Relaxed structures: Mg4ZnO5

In Mg4ZnO5, one Zn atom in 4 was replaced by Al or Cu. All runs used one cell of 40 atoms, in which the atoms and the lattice relaxed.

Al substituting for Zn in Mg4ZnO5 (R-3m), 1 in 4, relaxed in PBE (VASP):
{"group": "R-3m", "cell": {"a": 6.056, "c": 36.907}, "sites": [["Al", "3b", 0, 0, 0.5], ["Mg", "6c", 0, 0, 0.1], ["Mg", "6c", 0, 0, 0.3002], ["Mg", "18h", 0, 0.5, 0.3002], ["Mg", "18h", 0.0012, 0.5006, 0.9007], ["O", "3a", 0, 0, 0], ["O", "6c", 0, 0, 0.2024], ["O", "6c", 0, 0, 0.3992], ["O", "9e", 0, 0.5, 0], ["O", "18h", 0.0029, 0.5014, 0.5998], ["O", "18h", 0.0265, 0.5133, 0.1994], ["Zn", "9d", 0, 0.5, 0.5]]}
